Crystal record: ScMo2Ga4 (I4/mmm)

The starting structure is that of ScV2Ga4 (I4/mmm), with V replaced by Mo.

Structure relaxed by PBEsol in the program GPAW. Relaxed separately: the machine-learned potential MACE-MPA-0.

Computing times, on virtual CPUs of a shared server
Method | k-points | One run
PBEsol (GPAW) | 9×9×9 | 3.4 min on 2 CPUs
MACE-MPA-0 | n/a | under 1 s on 1 CPU
One run is the wall time to compute the 7-atom cell from scratch, at fixed geometry with those k-points, plus any analysis of its bands, orbitals and charges, which differs between methods.

The density of states is a broadened average over interpolated bands, and can be 20% or more from the value at the Fermi level itself.

Formation energy (eV/atom): PBEsol gives −0.376, MACE-MPA-0 gives −0.312
Volume per atom (Å³): PBEsol gives 15.96, MACE-MPA-0 gives 16.43
Bulk modulus (GPa): MACE-MPA-0 gives 141
Density of states at E_F (states/eV per atom): PBEsol gives 0.48
Highest phonon at Γ (cm⁻¹): PBEsol gives 303, MACE-MPA-0 gives 262

It has no band gap in PBEsol.

At 0 K, PBEsol finds no imaginary vibration at the zone centre, though MACE-MPA-0 finds a vibration that is very soft or unstable.

data_ScMo2Ga4
_symmetry_space_group_name_H-M 'I4/mmm'
_symmetry_Int_Tables_number 139
_cell_length_a 6.479
_cell_length_b 6.479
_cell_length_c 5.324
_cell_angle_alpha 90
_cell_angle_beta 90
_cell_angle_gamma 90
loop_
_atom_site_label
_atom_site_fract_x
_atom_site_fract_y
_atom_site_fract_z
Sc1 0 0 0
Ga1 0.3016 0.3016 0
Mo1 0 0.5 0.25